Relaxed structures: Ti2PdAu

A uniaxial stress strained Ti2PdAu along [001]. Positive strain is tensile. Indices refer to the conventional cell of the ordered crystal (Pmm2). The atoms and the rest of the lattice relaxed, so that the only stress is the imposed one.

Ti2PdAu (Pmm2), -0.75% uniaxial strain along [001], relaxed in PBEsol (Quantum ESPRESSO):
{"group": "Pmm2", "cell": {"a": 2.767, "b": 4.628, "c": 4.864}, "sites": [["Au", "1c", 0.5, 0, 0.681], ["Pd", "1d", 0.5, 0.5, 0.3162], ["Ti", "1a", 0, 0, 0.1935], ["Ti", "1b", 0, 0.5, 0.8093]]}

Ti2PdAu (Pmm2), +0.75% uniaxial strain along [001], relaxed in PBEsol (Quantum ESPRESSO):
{"group": "Pmm2", "cell": {"a": 2.755, "b": 4.606, "c": 4.938}, "sites": [["Au", "1c", 0.5, 0, 0.6788], ["Pd", "1d", 0.5, 0.5, 0.3176], ["Ti", "1a", 0, 0, 0.193], ["Ti", "1b", 0, 0.5, 0.8107]]}

Ti2PdAu (Pmm2), +1.5% uniaxial strain along [001], relaxed in PBEsol (Quantum ESPRESSO):
{"group": "Pmm2", "cell": {"a": 2.75, "b": 4.595, "c": 4.975}, "sites": [["Au", "1c", 0.5, 0, 0.6778], ["Pd", "1d", 0.5, 0.5, 0.3182], ["Ti", "1a", 0, 0, 0.1928], ["Ti", "1b", 0, 0.5, 0.8112]]}

Ti2PdAu (Pmm2), +1.5% uniaxial strain along [001], other dimensions held, relaxed in PBEsol (Quantum ESPRESSO):
{"group": "Pmm2", "cell": {"a": 2.76, "b": 4.618, "c": 4.975}, "sites": [["Au", "1c", 0.5, 0, 0.6785], ["Pd", "1d", 0.5, 0.5, 0.3177], ["Ti", "1a", 0, 0, 0.1936], ["Ti", "1b", 0, 0.5, 0.8102]]}
